Relaxed structures: TaNbO5

In TaNbO5, one O atom in 20 (next to 2 Nb) was replaced by N, F or P. All runs used one cell of 28 atoms, in which the atoms and the lattice relaxed.

TaNbO5 (P2/m), relaxed in PBE (VASP):
{"group": "P2/m", "cell": {"a": 3.861, "b": 7.77, "c": 6.849, "beta": 106.15}, "sites": [["Nb", "2n", 0.3558, 0.5, 0.2098], ["O", "1g", 0.5, 0, 0.5], ["O", "1h", 0.5, 0.5, 0.5], ["O", "2m", 0.1863, 0, 0.8704], ["O", "2n", 0.1853, 0.5, 0.8683], ["O", "4o", 0.3475, 0.2505, 0.2028], ["Ta", "2m", 0.3538, 0, 0.209]]}

N substituting for O (next to 2 Nb) in TaNbO5 (P2/m), 1 in 20, spin-polarized, relaxed in PBE (VASP):
{"group": "P2/m", "cell": {"a": 6.897, "b": 7.783, "c": 7.709, "beta": 106.39}, "sites": [["N", "1e", 0.5, 0.5, 0], ["Nb", "2n", 0.2063, 0.5, 0.926], ["Nb", "2n", 0.2112, 0.5, 0.4282], ["O", "1d", 0.5, 0, 0], ["O", "1g", 0.5, 0, 0.5], ["O", "1h", 0.5, 0.5, 0.5], ["O", "2m", 0.1255, 0, 0.1563], ["O", "2m", 0.1296, 0, 0.6583], ["O", "2n", 0.1287, 0.5, 0.6559], ["O", "2n", 0.1325, 0.5, 0.1603], ["O", "4o", 0.2036, 0.2496, 0.4263], ["O", "4o", 0.2165, 0.2505, 0.9315], ["Ta", "2m", 0.2101, 0, 0.9276], ["Ta", "2m", 0.2102, 0, 0.4282]]}

F substituting for O (next to 2 Nb) in TaNbO5 (P2/m), 1 in 20, spin-polarized, relaxed in PBE (VASP):
{"group": "P2/m", "cell": {"a": 6.894, "b": 7.751, "c": 7.769, "beta": 106.35}, "sites": [["F", "1e", 0.5, 0.5, 0], ["Nb", "2n", 0.1853, 0.5, 0.9156], ["Nb", "2n", 0.2134, 0.5, 0.4313], ["O", "1d", 0.5, 0, 0], ["O", "1g", 0.5, 0, 0.5], ["O", "1h", 0.5, 0.5, 0.5], ["O", "2m", 0.1272, 0, 0.1561], ["O", "2m", 0.1317, 0, 0.6588], ["O", "2n", 0.1215, 0.5, 0.1581], ["O", "2n", 0.1341, 0.5, 0.6564], ["O", "4o", 0.2039, 0.251, 0.4237], ["O", "4o", 0.2135, 0.2536, 0.9309], ["Ta", "2m", 0.2093, 0, 0.4272], ["Ta", "2m", 0.2101, 0, 0.9278]]}

P substituting for O (next to 2 Nb) in TaNbO5 (P2/m), 1 in 20, spin-polarized, relaxed in PBE (VASP):
{"group": "P2/m", "cell": {"a": 7.138, "b": 7.759, "c": 7.706, "beta": 105.97}, "sites": [["Nb", "2n", 0.1659, 0.5, 0.9045], ["Nb", "2n", 0.2214, 0.5, 0.4334], ["O", "1d", 0.5, 0, 0], ["O", "1g", 0.5, 0, 0.5], ["O", "1h", 0.5, 0.5, 0.5], ["O", "2m", 0.1284, 0, 0.6577], ["O", "2m", 0.1317, 0, 0.1595], ["O", "2n", 0.1169, 0.5, 0.6466], ["O", "2n", 0.1373, 0.5, 0.1674], ["O", "4o", 0.1957, 0.2497, 0.9264], ["O", "4o", 0.211, 0.2507, 0.4333], ["P", "1e", 0.5, 0.5, 0], ["Ta", "2m", 0.2144, 0, 0.9283], ["Ta", "2m", 0.2157, 0, 0.4291]]}
